Relaxed structures: MgAg2Al

In MgAg2Al, one Ag atom in 16 was replaced by Pd or Au. All runs used one cell of 32 atoms, in which the atoms and the lattice relaxed.

Pd substituting for Ag in MgAg2Al (Fm-3m), 1 in 16, relaxed in PBE (GPAW):
{"group": "F-43m", "cell": {"a": 13.008}, "sites": [["Ag", "4a", 0, 0, 0], ["Ag", "4b", 0, 0, 0.5], ["Ag", "4c", 0.25, 0.25, 0.25], ["Ag", "24f", 0, 0, 0.2499], ["Ag", "24g", 0.001, 0.25, 0.25], ["Al", "16e", 0.1248, 0.1248, 0.3752], ["Al", "16e", 0.1289, 0.1289, 0.8711], ["Mg", "16e", 0.1244, 0.1244, 0.1244], ["Mg", "16e", 0.1271, 0.1271, 0.6271], ["Pd", "4d", 0.25, 0.25, 0.75]]}

Au substituting for Ag in MgAg2Al (Fm-3m), 1 in 16, relaxed in PBE (GPAW):
{"group": "F-43m", "cell": {"a": 13.038}, "sites": [["Ag", "4a", 0, 0, 0], ["Ag", "4b", 0, 0, 0.5], ["Ag", "4c", 0.25, 0.25, 0.25], ["Ag", "24f", 0, 0, 0.2502], ["Ag", "24g", 0.0032, 0.25, 0.25], ["Al", "16e", 0.1247, 0.1247, 0.3753], ["Al", "16e", 0.1262, 0.1262, 0.8738], ["Au", "4d", 0.25, 0.25, 0.75], ["Mg", "16e", 0.1245, 0.1245, 0.1245], ["Mg", "16e", 0.126, 0.126, 0.626]]}
